Relaxed structures: Ga2SeS

In Ga2SeS, every Ga atom was replaced by Al or In. Each began in the structure of Ga2SeS, and the atoms and the lattice relaxed within its symmetry.

Ga2SeS (P-3m1), relaxed in PBE+D3(BJ) (VASP):
{"group": "P-3m1", "cell": {"a": 3.68, "c": 15.665}, "sites": [["Ga", "2d", "1/3", "2/3", 0.1792], ["Ga", "2d", "1/3", "2/3", 0.3353], ["S", "2d", "1/3", "2/3", 0.5979], ["Se", "2d", "1/3", "2/3", 0.8988]]}

Al2SeS (P-3m1), held on the lattice of Ga2SeS, relaxed in PBE+D3(BJ) (VASP):
{"group": "P-3m1", "cell": {"a": 3.68, "c": 15.662}, "sites": [["Al", "2d", "1/3", "2/3", 0.1766], ["Al", "2d", "1/3", "2/3", 0.34], ["S", "2d", "1/3", "2/3", 0.5964], ["Se", "2d", "1/3", "2/3", 0.8995]]}
